Relaxed structures: NaLiNb2O6

In NaLiNb2O6, every Nb atom was replaced by Ta or Bi. Each began in the structure of NaLiNb2O6, and the atoms and the lattice relaxed within its symmetry.

NaLiBi2O6 (R3), relaxed in PBE (VASP):
{"group": "R3", "cell": {"a": 5.612, "c": 15.979}, "sites": [["Bi", "3a", 0, 0, 0.1608], ["Bi", "3a", 0, 0, 0.8449], ["Li", "3a", 0, 0, 0.6113], ["Na", "3a", 0, 0, 0.3645], ["O", "9b", 0.015, 0.6299, 0.4286], ["O", "9b", 0.0294, 0.3485, 0.9109]]}
